Relaxed structures from a DFT study of As on O's site in TeO2 (P41212)

They can include metastable forms and reference structures, such as a clean host or a free molecule. Learned potentials proposed many of the starting structures, and made any amorphous part.

A periodic cell (AsO31Te16, charge +3), relaxed in r2SCAN:
48
Lattice="-9.6885 0 0 0 -9.6885 0 -4.8443 -4.8443 7.7035" pbc="T T T"
Te -9.456 -4.678 0.007
Te -4.741 -9.425 0.055
Te -4.723 -4.672 0.069
O -3.104 -0.969 0.546
O -7.945 -5.938 0.592
O -3.113 -5.826 0.612
As -9.915 -8.832 0.848
O -7.795 -0.787 0.83
O -8.972 -3.3 1.201
O -4.284 -8.207 1.431
O -4.151 -3.42 1.393
Te -2.608 -2.251 1.815
Te -2.648 -6.996 2.012
Te -7.159 -6.908 2.014
Te -7.279 -2.207 2.011
O -10.641 -9.994 2.173
O -10.819 -5.549 2.397
O -6.02 -5.43 2.481
O -5.938 -10.473 2.55
O -8.466 -11.445 3.423
O -3.435 -11.316 3.389
O -8.428 -6.616 3.361
O -3.635 -6.43 3.511
Te -9.775 -4.968 3.847
Te -9.649 -9.79 3.887
Te -4.922 -9.832 4.005
Te -4.865 -4.792 4.03
O -11.293 -8.612 4.301
O -11.39 -3.747 4.27
O -6.623 -8.603 4.355
O -6.586 -3.669 4.505
O -10.391 -11.008 5.124
O -5.631 -6.071 5.229
O -10.274 -6.135 5.252
O -5.424 -11.012 5.377
Te -11.913 -12.237 5.617
Te -11.804 -7.468 5.696
Te -7.313 -7.505 5.716
Te -7.173 -12.231 5.866
O -3.757 -4.499 5.923
O -8.512 -9.086 6.248
O -13.227 -9.019 6.223
O -8.485 -4.038 6.307
O -10.94 -12.785 7.122
O -6.158 -7.947 7.142
Te -14.089 -5.953 7.061
O -10.808 -7.908 7.227
O -6.185 -12.753 7.48

A periodic cell (AsO63Te32, charge +3), relaxed in r2SCAN:
96
Lattice="0 9.6885 -7.7035 9.6885 0 -7.7035 -9.6885 0 -7.7035" pbc="T T T"
O -1.039 9.467 -20.953
O 1.177 8.055 -19.752
Te 4.775 9.56 -19.176
O -0.753 8.431 -18.041
O 4.201 8.422 -17.794
Te -2.335 7.072 -17.379
Te 2.543 7.146 -17.299
O -3.597 5.515 -16.799
O 1.283 5.537 -16.807
O -1.136 6.629 -15.985
O 3.701 6.562 -15.921
O -1.375 1.747 -15.656
Te 0.116 5.068 -15.403
Te -4.736 5.033 -15.343
O 6.565 8.542 -14.979
O -3.069 8.588 -14.885
O 1.767 8.606 -14.907
O 1.74 3.701 -14.824
O -3.173 3.778 -14.788
As -0.25 0.859 -14.556
O -7.755 8.889 -14.644
O 5.537 6.127 -14.025
O -4.231 6.207 -13.965
O 0.636 6.205 -14.001
Te 7.063 7.334 -13.64
Te -2.547 7.451 -13.474
Te 2.273 7.453 -13.507
Te -2.68 2.644 -13.373
Te 2.405 2.684 -13.408
Te -7.31 7.509 -13.386
O 3.754 4.042 -12.993
O -6.163 4.202 -12.951
O -1.245 9.028 -12.993
O 3.652 8.998 -13.024
O -1.255 4.114 -12.927
O -6 8.998 -12.9
O 6.152 7.994 -12.149
O 6.086 2.998 -11.983
O 1.227 3.15 -12.029
O -3.618 7.971 -12.011
O 1.214 8.002 -12.046
O -3.795 3.129 -11.944
Te -0.113 9.597 -11.582
Te 4.767 9.554 -11.614
Te -0.054 0.007 -11.48
Te 4.865 4.601 -11.493
Te 9.525 4.641 -11.502
Te -5.092 4.742 -11.511
Te -0.189 4.735 -11.501
O -6.467 1.185 -11.118
O 3.213 5.843 -11.14
O -1.851 5.933 -11.08
O -6.661 6.08 -11.074
O -1.713 1.203 -11.047
O 3.127 1.171 -11.037
O 7.892 5.899 -11.04
O 4.238 8.347 -10.245
O -0.753 8.402 -10.225
O 4.269 3.512 -10.099
O 9.016 3.522 -10.063
O -0.672 3.578 -10.1
O -5.726 3.652 -10.077
Te 2.713 7.033 -9.786
Te -7.127 2.202 -9.675
Te -2.483 7.024 -9.683
Te -2.294 2.297 -9.613
Te 2.564 2.294 -9.635
Te 7.338 2.258 -9.582
O 1.191 0.715 -9.186
O -3.654 5.413 -9.163
O 1.26 5.501 -9.204
O -3.585 0.687 -9.137
O 6.018 0.738 -9.113
Te 0.507 8.614 -8.375
O -1.33 6.549 -8.281
O -6.05 1.691 -8.233
O 3.6 1.736 -8.164
O -1.197 1.762 -8.176
O 3.694 6.629 -8.245
Te -4.674 0.139 -7.695
Te 0.121 0.174 -7.711
Te 4.906 0.167 -7.679
Te -4.752 4.936 -7.707
Te 0.226 4.994 -7.708
O -3.115 3.73 -7.135
O 1.76 3.774 -7.146
O 0.703 6.364 -6.502
O -4.192 1.321 -6.303
O 0.663 1.329 -6.332
O 5.47 1.278 -6.266
Te -2.539 2.531 -5.796
Te 2.275 2.574 -5.762
O -1.241 4.122 -5.255
O 1.165 3.052 -4.313
O -1.741 1.117 -3.213
O 1.247 0.326 -1.73

A periodic cell (AsO31Te16, charge +3), relaxed in r2SCAN:
48
Lattice="-9.6885 0 0 0 -9.6885 0 -4.8443 -4.8443 7.7035" pbc="T T T"
Te -4.741 -9.399 0.008
Te -9.503 -4.689 0.042
Te -4.716 -4.596 0.123
O -8.068 -6.143 0.556
O -3.051 -5.716 0.564
O -2.926 -0.793 0.677
O -8.13 -1.189 0.842
O -4.333 -8.075 1.31
As -8.994 -9.432 1.433
O -4.116 -3.286 1.368
O -8.907 -3.609 1.477
Te -2.567 -7.019 1.841
Te -2.521 -2.201 1.851
Te -7.153 -6.89 2.02
Te -7.261 -2.45 2.037
O -6.043 -5.33 2.323
O -5.988 -10.436 2.364
O -10.377 -10.173 2.44
O -10.776 -5.617 2.381
O -3.396 -11.237 3.377
O -8.368 -6.569 3.422
O -3.511 -6.449 3.363
O -8.218 -11.628 3.59
Te -4.986 -9.816 3.832
Te -9.824 -5.007 3.888
Te -4.806 -4.933 3.89
Te -9.738 -9.708 4.287
O -11.53 -3.789 4.3
O -6.727 -8.793 4.422
O -11.347 -8.619 4.497
O -6.569 -3.873 4.652
O -5.524 -6.415 4.814
O -5.444 -11.111 5.119
O -10.35 -6.182 5.266
O -10.424 -11.097 5.352
Te -7.23 -12.062 5.582
Te -12.061 -12.305 5.666
Te -7.099 -7.435 5.669
Te -11.979 -7.386 5.845
O -4.036 -4.427 5.917
O -8.554 -13.629 6.272
O -13.224 -9.018 6.316
O -8.638 -8.928 6.261
Te -5.59 -4.755 7.005
O -11.191 -13.059 7.157
O -6.125 -12.615 7.207
O -6.027 -7.919 7.157
O -10.955 -7.828 7.355

A periodic cell (AsO63Te32, charge +3), relaxed in r2SCAN:
96
Lattice="0 9.6885 -7.7035 9.6885 0 -7.7035 -9.6885 0 -7.7035" pbc="T T T"
O -0.687 9.289 -20.747
O 1.345 7.895 -19.554
Te 0.077 9.661 -18.919
O -0.608 8.344 -17.811
O 4.223 8.402 -17.845
Te -2.304 7.119 -17.356
Te 2.582 7.114 -17.331
O 1.294 5.503 -16.833
O -3.686 5.584 -16.836
O -1.207 6.529 -15.936
O 3.717 6.572 -15.904
O -6.052 6.717 -15.848
Te 0.152 5.014 -15.413
Te -4.766 5.062 -15.357
O -3.093 8.541 -14.962
O 1.805 8.588 -14.947
O 6.635 8.705 -14.86
O 1.735 3.626 -14.828
O -3.153 3.812 -14.847
O -8.09 8.552 -14.605
As 0.685 0.301 -14.055
O -4.227 6.202 -13.967
O 0.713 6.17 -14.041
O 5.583 6.198 -14.025
Te 2.364 7.426 -13.585
Te 7.083 7.41 -13.587
Te -2.639 2.586 -13.514
Te -2.554 7.413 -13.547
Te 2.542 2.765 -13.381
Te -7.312 7.325 -13.304
O -1.219 9.021 -13.175
O -1.171 4.052 -12.987
O -6.069 4.161 -12.97
O 3.662 4.336 -12.968
O -6.053 8.967 -12.956
O 3.675 8.986 -13.034
O 6.036 3.167 -12.057
O -3.585 7.992 -12.07
O 1.265 7.995 -12.149
O 6.168 8.07 -12.092
O -3.654 3.067 -12
O 1.297 3.123 -12.026
Te -0.044 9.469 -11.764
Te 9.526 4.753 -11.595
Te 4.705 9.576 -11.569
Te -4.98 4.653 -11.515
Te -0.157 4.682 -11.541
Te -4.927 9.529 -11.539
Te 4.746 4.83 -11.44
O -1.852 5.789 -11.072
O 7.879 5.985 -11.073
O -1.616 1.065 -10.953
O 3.128 1.175 -11.021
O -6.554 5.981 -11.039
O 3.118 5.997 -10.994
O -0.697 8.201 -10.515
O 4.19 3.593 -10.152
O 8.944 3.613 -10.203
O 4.204 8.393 -10.192
O -5.598 3.51 -10.117
O -0.583 3.494 -10.134
Te 7.26 2.5 -9.792
Te -7.188 2.254 -9.703
Te 2.558 2.338 -9.659
Te -2.318 7.038 -9.745
Te -2.238 2.281 -9.615
Te 2.562 7.175 -9.617
O -3.633 0.743 -9.155
O -3.604 5.464 -9.157
O 1.165 0.721 -9.15
O 6.043 0.841 -9.099
O 1.29 5.585 -9.092
O -6.225 1.569 -8.252
O 8.402 1.977 -8.261
O -1.186 6.652 -8.283
O 3.597 1.78 -8.19
O -1.215 1.737 -8.132
Te -4.692 0.141 -7.719
Te 0.108 0.139 -7.67
Te 4.914 0.25 -7.719
Te -4.689 4.991 -7.714
Te 0.186 5.029 -7.668
O -3.085 3.742 -7.201
O 1.744 3.734 -7.19
O -4.195 1.343 -6.345
O 0.677 1.282 -6.296
O 5.412 1.387 -6.292
O 0.694 6.141 -6.227
Te -2.559 2.599 -5.797
Te 2.278 2.593 -5.783
O -1.249 4.207 -5.33
O 1.168 3.15 -4.364
O 3.037 1.108 -3.4
O -1.776 1.149 -3.189
O 0.912 0.541 -1.754
Te -0.677 0.146 -0.83

A periodic cell (AsO31Te16, charge +3), relaxed in r2SCAN:
48
Lattice="-9.6885 0 0 0 -9.6885 0 -4.8443 -4.8443 7.7035" pbc="T T T"
Te -9.458 -4.691 0.024
Te -4.775 -9.41 0.07
Te -4.745 -4.665 0.09
O -7.967 -5.944 0.588
O -3.138 -5.807 0.634
O -3.136 -0.947 0.564
As -9.894 -8.824 0.84
O -7.819 -0.781 0.821
O -8.987 -3.318 1.228
O -4.319 -8.184 1.443
O -4.179 -3.399 1.405
Te -2.633 -2.238 1.819
Te -2.67 -6.988 2.028
Te -7.176 -6.904 2.027
Te -7.307 -2.183 2.01
O -10.65 -9.953 2.172
O -10.837 -5.537 2.404
O -6.044 -5.432 2.475
O -5.961 -10.449 2.553
O -8.493 -11.429 3.424
O -3.448 -11.297 3.398
O -8.462 -6.612 3.357
O -3.644 -6.416 3.531
Te -9.795 -4.954 3.85
Te -9.651 -9.774 3.885
Te -4.952 -9.821 4.016
Te -4.878 -4.779 4.045
O -11.3 -8.603 4.313
O -11.413 -3.734 4.276
O -6.657 -8.603 4.37
O -6.606 -3.668 4.535
O -10.399 -10.995 5.122
O -5.67 -6.072 5.226
O -10.3 -6.117 5.259
O -5.437 -11.015 5.38
Te -11.918 -12.2 5.609
Te -11.82 -7.454 5.707
Te -7.361 -7.5 5.724
Te -7.192 -12.218 5.891
O -3.806 -4.521 5.9
O -13.237 -9.021 6.239
O -8.528 -9.089 6.266
O -8.507 -4.023 6.33
Te -4.456 -5.992 7.042
O -10.958 -12.76 7.116
O -10.815 -7.897 7.231
O -6.199 -7.908 7.153
O -6.198 -12.739 7.504

A periodic cell (AsO31Te16, charge +2, atomic moments summing to 0.7 μB), relaxed in r2SCAN:
48
Lattice="-9.6885 0 0 0 -9.6885 0 -4.8443 -4.8443 7.7035" pbc="T T T"
O -3.074 -5.971 0.512
O -7.83 -1.108 0.524
O -3.09 -1.049 0.552
O -8.295 -6.576 0.865
O -4.312 -8.337 1.421
As -9.531 -7.846 1.393
O -8.982 -3.563 1.357
O -4.096 -3.531 1.364
Te -7.392 -2.299 1.946
Te -2.524 -2.231 1.891
Te -2.703 -7.103 1.974
Te -7.011 -7.205 2.332
O -10.915 -10.29 2.399
O -6.09 -5.483 2.387
O -6.084 -10.402 2.5
O -10.903 -5.596 2.489
O -8.565 -11.469 3.325
O -3.633 -11.469 3.376
O -3.751 -6.48 3.412
O -8.256 -6.635 3.646
Te -9.823 -9.86 3.881
Te -4.894 -9.902 3.863
Te -9.858 -4.937 3.891
Te -4.968 -4.847 3.881
O -11.389 -8.509 4.35
O -6.525 -8.407 4.308
O -11.413 -3.678 4.293
O -6.625 -3.594 4.305
O -5.658 -6.006 5.175
O -10.439 -10.992 5.263
O -5.514 -10.905 5.321
O -10.353 -6.071 5.313
Te -11.997 -12.293 5.741
Te -7.218 -7.334 5.717
Te -7.161 -12.231 5.777
Te -11.921 -7.408 5.779
O -13.286 -4.394 5.999
O -8.404 -9.009 6.201
O -13.158 -9.084 6.343
O -8.475 -4.111 6.279
O -5.974 -12.923 7.095
O -5.984 -7.943 7.101
O -10.947 -12.864 7.18
O -10.781 -7.919 7.188
Te -14.331 -5.003 7.473
Te -4.805 -9.414 7.616
Te -9.583 -14.374 7.703
Te -9.514 -9.498 7.664

A periodic cell (AsO31Te16, charge +3), relaxed in HSE06:
48
Lattice="-9.6885 0 0 0 -9.6885 0 -4.8443 -4.8443 7.7035" pbc="T T T"
Te -4.737 -9.382 0.007
Te -9.482 -4.678 0.041
Te -4.704 -4.587 0.118
O -8.064 -6.13 0.561
O -3.063 -5.711 0.569
O -2.946 -0.8 0.672
O -8.134 -1.187 0.857
O -4.322 -8.074 1.304
As -8.988 -9.436 1.433
O -4.114 -3.295 1.376
O -8.891 -3.611 1.472
Te -2.583 -7.003 1.843
Te -2.555 -2.193 1.849
Te -7.163 -6.872 2.021
Te -7.272 -2.443 2.041
O -6.046 -5.335 2.334
O -5.992 -10.447 2.374
O -10.351 -10.153 2.446
O -10.787 -5.625 2.389
O -3.407 -11.23 3.373
O -8.376 -6.561 3.408
O -3.524 -6.444 3.355
O -8.207 -11.635 3.591
Te -5.01 -9.828 3.838
Te -9.837 -5.022 3.885
Te -4.821 -4.943 3.892
Te -9.741 -9.715 4.285
O -11.517 -3.79 4.302
O -6.72 -8.787 4.424
O -11.324 -8.619 4.497
O -6.558 -3.878 4.655
O -5.53 -6.413 4.821
O -5.464 -11.112 5.122
O -10.438 -11.095 5.334
O -10.361 -6.184 5.258
Te -7.222 -12.083 5.586
Te -12.043 -12.312 5.657
Te -7.08 -7.443 5.675
Te -11.959 -7.398 5.841
O -4.045 -4.429 5.918
O -8.563 -13.626 6.27
O -13.222 -9.004 6.318
O -8.63 -8.92 6.274
Te -5.566 -4.749 7.018
O -11.184 -13.053 7.144
O -6.135 -12.632 7.201
O -6.017 -7.928 7.15
O -10.947 -7.839 7.341

A periodic cell (AsO31Te16, charge +2, net moment 1 μB), relaxed in HSE06:
48
Lattice="-9.6885 0 0 0 -9.6885 0 -4.8443 -4.8443 7.7035" pbc="T T T"
Te -9.568 -9.608 0.01
O -8.26 -6.472 0.145
O -3.059 -6.004 0.382
O -3.094 -1.254 0.433
O -7.968 -1.059 0.631
O -4.022 -8.534 1.232
As -9.226 -7.319 1.339
O -8.932 -3.692 1.368
O -4.178 -3.6 1.419
Te -2.644 -7.063 1.876
Te -2.615 -2.311 1.929
Te -7.454 -2.244 2.007
Te -6.132 -7.228 2.09
O -11.032 -10.374 2.489
O -6.197 -10.388 2.59
O -8.008 -7.618 2.558
O -1.776 -5.404 2.725
O -4.143 -6.617 2.958
O -6.461 -5.543 3.005
O -3.773 -11.539 3.331
O -8.651 -11.514 3.387
Te -9.905 -9.872 3.905
Te -4.945 -9.927 3.909
Te -10.094 -4.88 3.899
Te -5.039 -4.815 4.063
O -11.462 -8.45 4.33
O -6.494 -3.526 4.41
O -6.356 -8.445 4.531
O -11.292 -3.537 4.468
O -10.352 -6.108 5.277
O -5.504 -10.919 5.396
O -10.39 -10.814 5.424
O -5.422 -5.985 5.456
Te -7.174 -12.196 5.849
Te -11.981 -7.418 5.789
Te -7.075 -7.327 5.81
Te -12.063 -12.228 5.977
O -8.459 -4.171 6.127
O -13.286 -8.963 6.248
O -13.34 -4.128 6.247
O -8.375 -8.88 6.29
O -10.889 -12.941 7.219
O -6.132 -12.864 7.233
O -10.869 -7.966 7.189
O -5.99 -7.826 7.277
Te -9.518 -9.483 7.643
Te -4.809 -9.414 7.599
Te -9.471 -4.817 7.572

A periodic cell (AsO31Te16, charge +1), relaxed in HSE06:
48
Lattice="-9.6885 0 0 0 -9.6885 0 -4.8443 -4.8443 7.7035" pbc="T T T"
O -3.069 -5.964 0.493
O -7.922 -1.151 0.518
O -3.065 -1.051 0.537
O -8.306 -6.539 0.878
O -4.228 -8.376 1.38
O -8.993 -3.598 1.376
O -4.053 -3.514 1.357
As -9.391 -7.909 1.577
Te -2.66 -7.086 1.938
Te -7.441 -2.306 1.923
Te -2.523 -2.205 1.892
Te -7.062 -7.263 2.298
O -6.061 -5.39 2.325
O -10.896 -10.305 2.44
O -6.081 -10.413 2.469
O -10.895 -5.58 2.498
O -8.566 -11.469 3.326
O -3.746 -6.47 3.332
O -3.624 -11.438 3.355
O -8.126 -6.519 3.699
Te -4.93 -9.922 3.847
Te -5.004 -4.859 3.795
Te -9.828 -9.896 3.936
Te -9.874 -4.941 3.917
O -6.656 -3.618 4.243
O -6.553 -8.468 4.312
O -11.413 -3.687 4.34
O -11.391 -8.549 4.393
O -5.622 -6.031 5.123
O -10.432 -11.028 5.296
O -5.518 -10.944 5.284
O -10.382 -6.106 5.291
Te -7.162 -12.28 5.723
Te -7.163 -7.317 5.672
Te -12.003 -12.336 5.796
Te -11.928 -7.443 5.798
O -13.256 -4.328 6.095
O -8.418 -8.979 6.213
O -8.518 -4.126 6.231
O -13.143 -9.11 6.38
O -6.031 -12.96 7.024
O -5.936 -7.973 7.058
O -10.94 -12.88 7.222
O -10.802 -7.919 7.211
Te -14.39 -4.901 7.492
Te -14.484 -9.442 7.633
Te -9.56 -14.383 7.692
Te -9.48 -9.479 7.675

A periodic cell (AsO31Te16, net moment 1 μB), relaxed in HSE06:
48
Lattice="-9.6885 0 0 0 -9.6885 0 -4.8443 -4.8443 7.7035" pbc="T T T"
Te -4.676 -9.576 0.011
O -3.095 -5.974 0.505
O -7.725 -5.799 0.466
O -7.948 -1.186 0.515
O -3.052 -1.107 0.549
O -4.132 -3.512 1.331
O -4.197 -8.404 1.393
O -9.028 -3.537 1.379
As -9.387 -8.16 1.732
Te -2.627 -7.092 1.927
Te -7.152 -6.883 1.917
Te -7.427 -2.312 1.933
Te -2.583 -2.29 1.935
O -6.138 -10.403 2.44
O -5.982 -5.218 2.356
O -10.858 -5.598 2.46
O -10.997 -10.478 2.561
O -8.547 -11.492 3.345
O -3.739 -11.481 3.33
O -3.702 -6.496 3.329
O -8.22 -6.319 3.411
Te -5.022 -9.873 3.843
Te -9.865 -9.943 3.948
Te -9.791 -4.972 3.863
Te -4.945 -4.875 3.883
O -6.621 -8.579 4.317
O -11.391 -8.545 4.36
O -11.465 -3.749 4.367
O -6.596 -3.655 4.356
O -5.584 -6.129 5.111
O -10.266 -6.157 5.236
O -5.527 -10.955 5.283
O -10.478 -11.059 5.354
Te -7.116 -7.456 5.725
Te -11.909 -7.404 5.748
Te -12.013 -12.366 5.793
Te -7.126 -12.269 5.788
O -8.454 -9.005 6.247
O -13.255 -8.937 6.232
O -13.323 -4.373 6.159
O -8.476 -4.129 6.28
O -6.016 -12.912 7.141
O -5.996 -8.048 7.114
O -10.97 -12.949 7.232
O -10.843 -7.946 7.186
Te -4.754 -4.963 7.549
Te -14.3 -9.529 7.664
Te -9.543 -9.509 7.687

A periodic cell (AsO31Te16, charge -1), relaxed in HSE06:
48
Lattice="-9.6885 0 0 0 -9.6885 0 -4.8443 -4.8443 7.7035" pbc="T T T"
Te -4.713 -9.559 0.012
Te -4.683 -4.669 0.008
O -3.086 -5.974 0.51
O -7.709 -5.836 0.472
O -7.926 -1.236 0.458
O -3.057 -1.116 0.546
O -4.198 -8.413 1.391
O -8.988 -3.583 1.366
O -4.127 -3.516 1.36
As -9.402 -8.168 1.78
Te -2.593 -7.073 1.944
Te -7.194 -6.949 1.945
Te -7.401 -2.332 1.887
Te -2.57 -2.266 1.947
O -6.143 -10.393 2.432
O -5.968 -5.232 2.358
O -10.903 -5.541 2.469
O -11.013 -10.464 2.583
O -8.55 -11.503 3.271
O -3.75 -11.464 3.326
O -3.688 -6.477 3.342
O -8.236 -6.289 3.423
Te -5.032 -9.866 3.839
Te -9.77 -9.894 3.876
Te -9.81 -4.947 3.871
Te -4.948 -4.877 3.885
O -6.639 -8.58 4.335
O -11.354 -8.506 4.341
O -6.63 -3.656 4.333
O -11.485 -3.749 4.382
O -5.587 -6.137 5.107
O -10.284 -6.138 5.238
O -10.498 -11.084 5.348
O -5.548 -10.958 5.266
Te -11.903 -7.411 5.74
Te -11.972 -12.295 5.789
Te -7.164 -12.272 5.765
Te -7.094 -7.451 5.761
O -13.222 -8.994 6.222
O -13.355 -4.368 6.181
O -8.414 -8.976 6.308
O -8.531 -4.121 6.259
O -6.083 -12.93 7.112
O -5.946 -8.057 7.112
O -10.835 -7.956 7.18
O -10.993 -12.959 7.261
Te -14.442 -4.939 7.586
Te -14.262 -9.586 7.661

A periodic cell (AsO31Te16, charge +3), relaxed in DD-RSH-CAM:
48
Lattice="-9.6885 0 0 0 -9.6885 0 -4.8443 -4.8443 7.7035" pbc="T T T"
Te -4.723 -9.354 0.007
Te -9.449 -4.657 0.037
Te -4.674 -4.557 0.115
O -8.041 -6.076 0.582
O -3.073 -5.678 0.605
O -2.979 -0.78 0.705
O -8.147 -1.16 0.894
O -4.308 -8.043 1.262
As -8.995 -9.421 1.444
O -8.88 -3.586 1.447
O -4.115 -3.269 1.357
Te -2.606 -6.977 1.844
Te -2.604 -2.171 1.852
Te -7.173 -6.83 2.03
Te -7.3 -2.415 2.043
O -6.021 -10.457 2.403
O -10.818 -5.635 2.415
O -6.061 -5.327 2.366
O -10.318 -10.139 2.462
O -3.57 -6.438 3.322
O -3.446 -11.241 3.364
O -8.394 -6.537 3.384
O -8.203 -11.656 3.592
Te -5.039 -9.852 3.844
Te -9.855 -5.045 3.879
Te -4.854 -4.968 3.89
Te -9.742 -9.75 4.28
O -11.514 -3.824 4.327
O -6.698 -8.789 4.44
O -11.284 -8.65 4.522
O -6.549 -3.893 4.67
O -5.553 -6.413 4.819
O -5.5 -11.128 5.102
O -10.37 -6.213 5.221
O -10.468 -11.126 5.275
Te -12.024 -12.335 5.646
Te -7.215 -12.117 5.586
Te -7.052 -7.466 5.687
Te -11.921 -7.424 5.832
O -4.071 -4.443 5.924
O -8.55 -13.632 6.283
O -13.177 -8.998 6.348
O -8.588 -8.919 6.303
Te -5.559 -4.75 7.029
O -11.152 -13.043 7.112
O -5.972 -7.946 7.116
O -6.141 -12.654 7.168
O -10.899 -7.849 7.301

A periodic cell (AsO31Te16, charge +2, net moment 1 μB), relaxed in DD-RSH-CAM:
48
Lattice="-9.6885 0 0 0 -9.6885 0 -4.8443 -4.8443 7.7035" pbc="T T T"
Te -9.544 -9.567 0.021
O -8.269 -6.471 0.162
O -3.06 -5.983 0.412
O -3.093 -1.223 0.469
O -7.98 -1.017 0.666
O -4.009 -8.502 1.203
O -8.919 -3.646 1.333
As -9.197 -7.303 1.359
O -4.165 -3.574 1.384
Te -2.667 -7.043 1.878
Te -2.638 -2.293 1.935
Te -7.476 -2.21 2.005
Te -6.142 -7.218 2.079
O -11.081 -10.407 2.534
O -6.23 -10.396 2.623
O -7.986 -7.608 2.558
O -1.831 -5.415 2.755
O -4.162 -6.604 2.93
O -6.45 -5.556 2.992
O -3.813 -11.529 3.296
O -8.676 -11.504 3.357
Te -4.968 -9.954 3.906
Te -9.932 -9.9 3.901
Te -10.148 -4.898 3.891
Te -5.063 -4.836 4.05
O -11.443 -8.482 4.362
O -6.495 -3.565 4.435
O -6.344 -8.47 4.548
O -11.319 -3.569 4.5
O -10.379 -6.118 5.248
O -5.515 -10.951 5.363
O -10.402 -10.851 5.394
O -5.432 -6 5.426
Te -7.149 -12.216 5.845
Te -11.959 -7.446 5.791
Te -7.053 -7.355 5.803
Te -12.044 -12.244 5.986
O -8.426 -4.167 6.156
O -13.271 -8.954 6.272
O -8.343 -8.87 6.316
O -13.325 -4.115 6.279
O -10.864 -12.947 7.193
O -6.103 -12.85 7.212
O -10.833 -7.984 7.152
O -5.965 -7.827 7.247
Te -9.487 -9.464 7.642
Te -4.794 -9.383 7.601
Te -9.437 -4.798 7.575

A periodic cell (AsO31Te16, charge +1), relaxed in DD-RSH-CAM:
48
Lattice="-9.6885 0 0 0 -9.6885 0 -4.8443 -4.8443 7.7035" pbc="T T T"
O -3.071 -5.921 0.533
O -7.936 -1.141 0.537
O -3.08 -1.015 0.576
O -8.285 -6.554 0.913
O -4.219 -8.336 1.345
O -8.982 -3.576 1.346
O -4.058 -3.481 1.334
As -9.392 -7.906 1.564
Te -2.696 -7.056 1.944
Te -7.455 -2.286 1.919
Te -2.553 -2.183 1.893
Te -7.063 -7.245 2.316
O -6.083 -5.402 2.344
O -6.115 -10.425 2.494
O -10.932 -10.325 2.475
O -10.912 -5.598 2.526
O -8.588 -11.466 3.293
O -3.661 -11.426 3.324
O -3.777 -6.442 3.307
O -8.115 -6.522 3.698
Te -4.956 -9.941 3.84
Te -5.039 -4.88 3.792
Te -9.851 -9.928 3.931
Te -9.905 -4.955 3.92
O -6.663 -3.644 4.255
O -11.366 -8.574 4.421
O -6.545 -8.484 4.355
O -11.401 -3.713 4.364
O -5.63 -6.048 5.103
O -5.537 -10.97 5.248
O -10.447 -11.063 5.263
O -10.392 -6.124 5.267
Te -7.146 -12.306 5.715
Te -7.14 -7.331 5.682
Te -11.983 -12.355 5.795
Te -11.9 -7.461 5.791
O -13.224 -4.322 6.121
O -8.38 -8.962 6.258
O -8.497 -4.116 6.256
O -13.129 -9.087 6.395
O -5.999 -12.98 6.973
O -5.901 -7.971 7.029
O -10.913 -12.891 7.188
O -10.776 -7.932 7.177
Te -14.365 -4.89 7.483
Te -14.466 -9.406 7.622
Te -9.539 -14.355 7.696
Te -9.461 -9.457 7.678

A periodic cell (AsO31Te16, net moment 1 μB), relaxed in DD-RSH-CAM:
48
Lattice="-9.6885 0 0 0 -9.6885 0 -4.8443 -4.8443 7.7035" pbc="T T T"
Te -4.657 -9.549 0.015
O -3.104 -5.941 0.535
O -7.728 -5.754 0.494
O -7.957 -1.171 0.538
O -3.071 -1.079 0.586
O -9.021 -3.511 1.349
O -4.131 -3.49 1.308
O -4.188 -8.369 1.367
As -9.394 -8.189 1.737
Te -2.651 -7.063 1.925
Te -7.171 -6.825 1.921
Te -7.453 -2.293 1.932
Te -2.614 -2.267 1.94
O -5.987 -5.216 2.376
O -6.169 -10.416 2.467
O -10.877 -5.614 2.485
O -11.029 -10.503 2.6
O -8.572 -11.487 3.317
O -3.772 -11.472 3.305
O -3.725 -6.476 3.299
O -8.238 -6.291 3.387
Te -5.051 -9.897 3.843
Te -9.888 -9.973 3.95
Te -9.814 -4.988 3.863
Te -4.962 -4.89 3.886
O -6.606 -8.594 4.341
O -11.377 -8.573 4.385
O -11.456 -3.776 4.39
O -6.587 -3.681 4.377
O -5.594 -6.147 5.082
O -10.273 -6.178 5.206
O -10.496 -11.091 5.325
O -5.549 -10.98 5.256
Te -7.088 -7.477 5.728
Te -11.879 -7.426 5.742
Te -11.995 -12.396 5.793
Te -7.105 -12.299 5.787
O -13.298 -4.375 6.181
O -8.419 -8.992 6.275
O -13.225 -8.921 6.255
O -8.453 -4.124 6.308
O -5.991 -12.935 7.109
O -5.962 -8.056 7.083
O -10.944 -12.958 7.205
O -10.811 -7.955 7.152
Te -14.42 -4.96 7.542
Te -14.273 -9.503 7.66
Te -9.516 -9.483 7.681

A periodic cell (AsO31Te16, charge -1), relaxed in DD-RSH-CAM:
48
Lattice="-9.6885 0 0 0 -9.6885 0 -4.8443 -4.8443 7.7035" pbc="T T T"
Te -4.698 -9.53 0.014
Te -4.653 -4.642 0.007
O -7.729 -5.816 0.51
O -7.934 -1.227 0.476
O -3.091 -5.933 0.551
O -3.073 -1.079 0.588
O -8.975 -3.564 1.338
O -4.13 -3.49 1.342
O -4.194 -8.372 1.357
As -9.423 -8.186 1.785
Te -7.427 -2.313 1.888
Te -2.615 -7.045 1.95
Te -7.21 -6.922 1.954
Te -2.602 -2.238 1.952
O -5.974 -5.235 2.372
O -6.177 -10.404 2.459
O -10.919 -5.559 2.493
O -11.038 -10.49 2.625
O -8.578 -11.501 3.245
O -3.781 -11.451 3.303
O -3.708 -6.449 3.319
O -8.254 -6.259 3.393
Te -5.064 -9.887 3.836
Te -9.796 -9.931 3.887
Te -9.835 -4.964 3.87
Te -4.971 -4.889 3.879
O -6.63 -3.683 4.349
O -6.622 -8.59 4.361
O -11.334 -8.534 4.369
O -11.481 -3.783 4.401
O -5.597 -6.146 5.082
O -5.573 -10.982 5.234
O -10.289 -6.158 5.209
O -10.517 -11.12 5.304
Te -11.872 -7.433 5.739
Te -11.959 -12.329 5.78
Te -7.15 -12.301 5.759
Te -7.062 -7.465 5.763
O -13.334 -4.367 6.202
O -13.181 -8.986 6.253
O -8.371 -8.96 6.344
O -8.51 -4.12 6.282
O -6.061 -12.951 7.075
O -5.899 -8.058 7.073
O -10.796 -7.962 7.148
O -10.962 -12.962 7.218
Te -14.413 -4.922 7.589
Te -14.235 -9.567 7.658
